Computed properties of LaCrC2 (Amm2)

The starting structure is a calculated one from the Alexandria database (agm002201846).

Structure relaxed by PBEsol in the program VASP. Also run on that structure: the hybrid HSE06 (VASP).

Computing times, on virtual CPUs of a shared Intel Xeon server
Method | k-points | One run
PBEsol (VASP) | 9×10×10 | not given
rSCAN (Quantum ESPRESSO) | 9×10×10 | 6 min on 8 CPUs
HSE06 (VASP) | 8×8×8 | not given
PBEsol+DMFT (w2dynamics) | 12×12×12 | not given
One run is the wall time to compute the 4-atom cell from scratch, at fixed geometry with those k-points, plus any analysis of its bands, orbitals and charges, which differs between methods. HSE06 (VASP) takes its exact exchange from every second k-point along each axis. DMFT's k-points and times are for primitive cells, which can have fewer atoms, and one run covers its bands and all the iterations of its loop.

The formation energy's elemental references include diamond-cubic C. The anisotropy is the energy with the spins across an axis, as a mean over such directions, less that with them along it. Here that axis is the orthorhombic axis of 5.95 Å. It is the spin-orbit part alone, with no dipolar or shape energy, for a perfectly ordered crystal at 0 K, from the magnetic force theorem on a finer k-mesh than the one listed (in the first method, 16×18×18). In tests on 17 metals, PBEsol gave the measured sign for 16, but came within a factor of two for only 10. HSE06 tends to make a metal's bands too wide and its moments too large, so a GGA is often nearer to measurement. Bulk LaCrC2 was computed with parallel spins. At its relaxed geometry under PBEsol, the lower of two antiparallel starts ends about 55 meV per magnetic atom higher, and no other order was tried. The k-mesh alone can make changes of about 3% in the density of states, so its trend here is hardly resolved.

data_LaCrC2
_symmetry_space_group_name_H-M 'Amm2'
_symmetry_Int_Tables_number 38
_cell_length_a 4.084
_cell_length_b 4.649
_cell_length_c 5.954
_cell_angle_alpha 90
_cell_angle_beta 90
_cell_angle_gamma 90
loop_
_atom_site_label
_atom_site_fract_x
_atom_site_fract_y
_atom_site_fract_z
C1 0.5 0.1549 0.2692
Cr1 0.5 0 0.5894
La1 0 0 0.0005

Property | Method and value
Formation energy (eV/atom) | PBEsol gives −0.111
Spin moment per atom (μB) | PBEsol gives 0.31, HSE06 gives 0.43
Volume per atom (Å³) | PBEsol gives 14.13
Magnetocrystalline anisotropy (positive for an easy axis), in meV/atom | PBEsol gives −0.029

It has no band gap in PBEsol, and the states at the Fermi level are mainly Cr d. It has none in HSE06 either. OFR2 in the program VASP has no result, as it failed a test of convergence. Dynamical mean-field theory (PBEsol+DMFT in w2dynamics; U = 4.5 eV and J = 0.7 eV on Cr d; no 4f states) describes the paramagnet at 600 K. Such results depend on U and J. The paramagnet is a metal whose quasiparticles are damped, so its mass enhancement is rough. It has a mass enhancement of 2.0 and unscreened d moments of up to 1.0 μB.

At 0 K, PBEsol finds no imaginary vibration at the zone centre.